Relaxed structures: Ta3Mo

One point defect at a time was put into Ta3Mo: Mo vacancy; Ta vacancy (next to 4 Mo and 10 Ta). The perfect cell has 32 atoms. Its lattice was held, and the atoms relaxed.

Ta3Mo (P4/nmm), relaxed in r2SCAN:
{"group": "P4/nmm", "origin": 2, "cell": {"a": 3.241, "c": 13.184}, "sites": [["Mo", "2c", 0.25, 0.25, 0.3145], ["Ta", "2c", 0.25, 0.25, 0.0635], ["Ta", "2c", 0.25, 0.25, 0.567], ["Ta", "2c", 0.25, 0.25, 0.805]]}

Ta3Mo (P4/nmm), relaxed in PBEsol:
{"group": "P4/nmm", "origin": 2, "cell": {"a": 3.224, "c": 13.044}, "sites": [["Mo", "2c", 0.25, 0.25, 0.3143], ["Ta", "2c", 0.25, 0.25, 0.0632], ["Ta", "2c", 0.25, 0.25, 0.5667], ["Ta", "2c", 0.25, 0.25, 0.8058]]}

Ta3Mo (P4/nmm), relaxed in r2SCAN+SOC:
{"group": "P4/nmm", "origin": 2, "cell": {"a": 3.242, "c": 13.181}, "sites": [["Mo", "2c", 0.25, 0.25, 0.3146], ["Ta", "2c", 0.25, 0.25, 0.0635], ["Ta", "2c", 0.25, 0.25, 0.5671], ["Ta", "2c", 0.25, 0.25, 0.8049]]}

A neutral Mo vacancy in Ta3Mo (P4/nmm), 32-atom cell, relaxed in r2SCAN:
{"group": "I4mm", "cell": {"a": 6.482, "c": 26.369}, "sites": [["Mo", "2a", 0, 0, 0.6577], ["Mo", "4b", 0, 0.5, 0.1571], ["Mo", "8c", 0.2497, 0.2497, 0.8426], ["Ta", "2a", 0, 0, 0.0307], ["Ta", "2a", 0, 0, 0.2845], ["Ta", "2a", 0, 0, 0.4029], ["Ta", "2a", 0, 0, 0.5315], ["Ta", "2a", 0, 0, 0.7838], ["Ta", "2a", 0, 0, 0.9021], ["Ta", "4b", 0, 0.5, 0.0326], ["Ta", "4b", 0, 0.5, 0.2828], ["Ta", "4b", 0, 0.5, 0.4027], ["Ta", "8c", 0.2495, 0.2495, 0.4685], ["Ta", "8c", 0.2495, 0.2495, 0.2157], ["Ta", "8c", 0.2499, 0.2499, 0.598]]}

A neutral Mo vacancy in Ta3Mo (P4/nmm), 32-atom cell, relaxed in PBEsol:
{"group": "I4mm", "cell": {"a": 6.448, "c": 26.088}, "sites": [["Mo", "2a", 0, 0, 0.6575], ["Mo", "4b", 0, 0.5, 0.1571], ["Mo", "8c", 0.2498, 0.2498, 0.8425], ["Ta", "2a", 0, 0, 0.0307], ["Ta", "2a", 0, 0, 0.2841], ["Ta", "2a", 0, 0, 0.4032], ["Ta", "2a", 0, 0, 0.5314], ["Ta", "2a", 0, 0, 0.7834], ["Ta", "2a", 0, 0, 0.9025], ["Ta", "4b", 0, 0.5, 0.0325], ["Ta", "4b", 0, 0.5, 0.2826], ["Ta", "4b", 0, 0.5, 0.4031], ["Ta", "8c", 0.2491, 0.2491, 0.2159], ["Ta", "8c", 0.2496, 0.2496, 0.4687], ["Ta", "8c", 0.2498, 0.2498, 0.0977]]}

A neutral Mo vacancy in Ta3Mo (P4/nmm), 32-atom cell, relaxed in r2SCAN+SOC:
{"group": "I4mm", "cell": {"a": 6.484, "c": 26.362}, "sites": [["Mo", "2a", 0, 0, 0.6577], ["Mo", "4b", 0, 0.5, 0.1572], ["Mo", "8c", 0.2497, 0.2497, 0.8425], ["Ta", "2a", 0, 0, 0.0307], ["Ta", "2a", 0, 0, 0.2845], ["Ta", "2a", 0, 0, 0.4029], ["Ta", "2a", 0, 0, 0.5315], ["Ta", "2a", 0, 0, 0.7838], ["Ta", "2a", 0, 0, 0.902], ["Ta", "4b", 0, 0.5, 0.0326], ["Ta", "4b", 0, 0.5, 0.2828], ["Ta", "4b", 0, 0.5, 0.4026], ["Ta", "8c", 0.2493, 0.2493, 0.2157], ["Ta", "8c", 0.2494, 0.2494, 0.4686], ["Ta", "8c", 0.2499, 0.2499, 0.0981]]}

A neutral Ta vacancy (next to 4 Mo and 10 Ta) in Ta3Mo (P4/nmm), 32-atom cell, relaxed in r2SCAN (doubtful: the result may have an error that comes from the set-up or the analysis):
{"group": "I4mm", "cell": {"a": 6.482, "c": 26.369}, "sites": [["Mo", "2a", 0, 0, 0.157], ["Mo", "2a", 0, 0, 0.6572], ["Mo", "4b", 0, 0.5, 0.1576], ["Mo", "8c", 0.2492, 0.2492, 0.3438], ["Ta", "2a", 0, 0, 0.0306], ["Ta", "2a", 0, 0, 0.2843], ["Ta", "2a", 0, 0, 0.5345], ["Ta", "2a", 0, 0, 0.7832], ["Ta", "2a", 0, 0, 0.9036], ["Ta", "4b", 0, 0.5, 0.0295], ["Ta", "4b", 0, 0.5, 0.2848], ["Ta", "4b", 0, 0.5, 0.4018], ["Ta", "8c", 0.2434, 0.2434, 0.4666], ["Ta", "8c", 0.249, 0.249, 0.0972], ["Ta", "8c", 0.2499, 0.2499, 0.2172]]}

A neutral Ta vacancy (next to 4 Mo and 10 Ta) in Ta3Mo (P4/nmm), 32-atom cell, relaxed in PBEsol (doubtful: the result may have an error that comes from the set-up or the analysis):
{"group": "I4mm", "cell": {"a": 6.448, "c": 26.088}, "sites": [["Mo", "2a", 0, 0, 0.1571], ["Mo", "2a", 0, 0, 0.6571], ["Mo", "4b", 0, 0.5, 0.1575], ["Mo", "8c", 0.2495, 0.2495, 0.3438], ["Ta", "2a", 0, 0, 0.0309], ["Ta", "2a", 0, 0, 0.2844], ["Ta", "2a", 0, 0, 0.5338], ["Ta", "2a", 0, 0, 0.7832], ["Ta", "2a", 0, 0, 0.9039], ["Ta", "4b", 0, 0.5, 0.0296], ["Ta", "4b", 0, 0.5, 0.2844], ["Ta", "4b", 0, 0.5, 0.4022], ["Ta", "8c", 0.2449, 0.2449, 0.4667], ["Ta", "8c", 0.2495, 0.2495, 0.0968], ["Ta", "8c", 0.2497, 0.2497, 0.2174]]}

A neutral Ta vacancy (next to 4 Mo and 10 Ta) in Ta3Mo (P4/nmm), 32-atom cell, relaxed in r2SCAN+SOC (doubtful: the result may have an error that comes from the set-up or the analysis):
{"group": "I4mm", "cell": {"a": 6.484, "c": 26.362}, "sites": [["Mo", "2a", 0, 0, 0.1571], ["Mo", "2a", 0, 0, 0.6574], ["Mo", "4b", 0, 0.5, 0.1576], ["Mo", "8c", 0.2492, 0.2492, 0.3438], ["Ta", "2a", 0, 0, 0.0304], ["Ta", "2a", 0, 0, 0.2844], ["Ta", "2a", 0, 0, 0.5345], ["Ta", "2a", 0, 0, 0.7833], ["Ta", "2a", 0, 0, 0.9036], ["Ta", "4b", 0, 0.5, 0.0296], ["Ta", "4b", 0, 0.5, 0.2848], ["Ta", "4b", 0, 0.5, 0.4017], ["Ta", "8c", 0.2428, 0.2428, 0.4665], ["Ta", "8c", 0.2489, 0.2489, 0.0972], ["Ta", "8c", 0.25, 0.25, 0.2171]]}
